Relaxed structures: MgSiO3

Biaxial strain was applied to MgSiO3 in the (0001) plane. Positive strain is tensile. Indices refer to the conventional cell of the ordered crystal (R3c). The atoms and the rest of the lattice relaxed, so that the only stress is the imposed one.

MgSiO3 (R3c), -2.4% biaxial strain in the (0001) plane, relaxed in PBE (VASP):
{"group": "R3c", "cell": {"a": 4.76, "c": 12.741}, "sites": [["Mg", "6a", 0, 0, 0.3654], ["O", "18b", 0.0074, 0.3993, 0.9114], ["Si", "6a", 0, 0, 0.1506]]}

MgSiO3 (R3c), -1.2% biaxial strain in the (0001) plane, relaxed in PBE (VASP):
{"group": "R3c", "cell": {"a": 4.819, "c": 12.653}, "sites": [["Mg", "6a", 0, 0, 0.3668], ["O", "18b", 0.0074, 0.4007, 0.9111], ["Si", "6a", 0, 0, 0.15]]}

MgSiO3 (R3c), +1.2% biaxial strain in the (0001) plane, relaxed in PBE (VASP):
{"group": "R3c", "cell": {"a": 4.936, "c": 12.487}, "sites": [["Mg", "6a", 0, 0, 0.1305], ["O", "18b", 0.0697, 0.3405, 0.4228], ["Si", "6a", 0, 0, 0.351]]}

MgSiO3 (R3c), +2.4% biaxial strain in the (0001) plane, relaxed in PBE (VASP):
{"group": "R3c", "cell": {"a": 4.994, "c": 12.411}, "sites": [["Mg", "6a", 0, 0, 0.3706], ["O", "18b", 0.007, 0.404, 0.9103], ["Si", "6a", 0, 0, 0.1485]]}

MgSiO3 (R3c), +2.4% biaxial strain in the (0001) plane, other dimensions held, relaxed in PBE (VASP):
{"group": "R3c", "cell": {"a": 4.994, "c": 12.568}, "sites": [["Mg", "6a", 0, 0, 0.3688], ["O", "18b", 0.0068, 0.4032, 0.911], ["Si", "6a", 0, 0, 0.1481]]}
